Ag2InGaSe4 (P2221)

Ag2InGaSe4 was derived from AgInSe2 (I-42d) by making a 2 + 2 superlattice of In and Ga (001) planes.

r2SCAN: meta-GGA DFT (our DFT code), gave the structure
PBEsol: plane-wave DFT (our DFT code), relaxed for itself
SevenNet-0: machine-learned potential, relaxed for itself

Computing times, on virtual CPUs of a shared Intel Xeon (Granite Rapids) server
Method | k-points | One run
r2SCAN (our DFT code) | 4×4×2 | 3.7 min on 2 CPUs
r2SCAN (VASP) | 4×4×2 | not given
PBEsol (our DFT code) | 4×4×2 | 3.6 min on 1 CPU
SevenNet-0 | n/a | under 1 s on 1 CPU
One run is the wall time to compute the 16-atom cell from scratch, at fixed geometry with those k-points, plus any analysis of its bands, orbitals and charges, which differs between methods.

Property | Method and value
Band gap (eV) | r2SCAN gives 0.61, PBEsol gives 0.03
Formation energy (eV/atom) | r2SCAN gives −0.535, PBEsol gives −0.387, SevenNet-0 gives −0.444
Volume per atom (Å³) | r2SCAN gives 26.46, PBEsol gives 25.77, SevenNet-0 gives 27.43
Bulk modulus (GPa) | SevenNet-0 gives 44
Harmonic-mean electron mass (m_e) | r2SCAN gives 0.081
Harmonic-mean hole mass (m_e) | r2SCAN gives 0.21

In r2SCAN the gap is direct in this ordered cell; the valence edge is mainly Se p and Ag d.

At 0 K, SevenNet-0 finds no imaginary vibration in a supercell of 64 atoms.

The crystal is orthorhombic (P2221). Its primitive cell in fractional coordinates:
a, b, c = 6.097, 6.056, 11.468 Å; α, β, γ = 90°, 90°, 90°
Se 0.781 0.75 0.625
Se 0.2575 0.25 0.125
Se 0.7622 0.27 0.8615
Se 0.2378 0.77 0.3885
Se 0.219 0.25 0.625
Se 0.7425 0.75 0.125
Se 0.2378 0.73 0.8615
Se 0.7622 0.23 0.3885
Ag 0 0 0.9926
Ag 0.5 0.5 0.5072
Ag 0.5 0 0.7428
Ag 0 0.5 0.2574
Ga 0 0.5 0.7431
Ga 0 0 0.5069
In 0.5 0 0.2568
In 0.5 0.5 0.9932

In has 4 Se at 2.60 Å; Ga has 4 Se at 2.43 Å; Ag has 4 Se at 2.65 to 2.66 Å.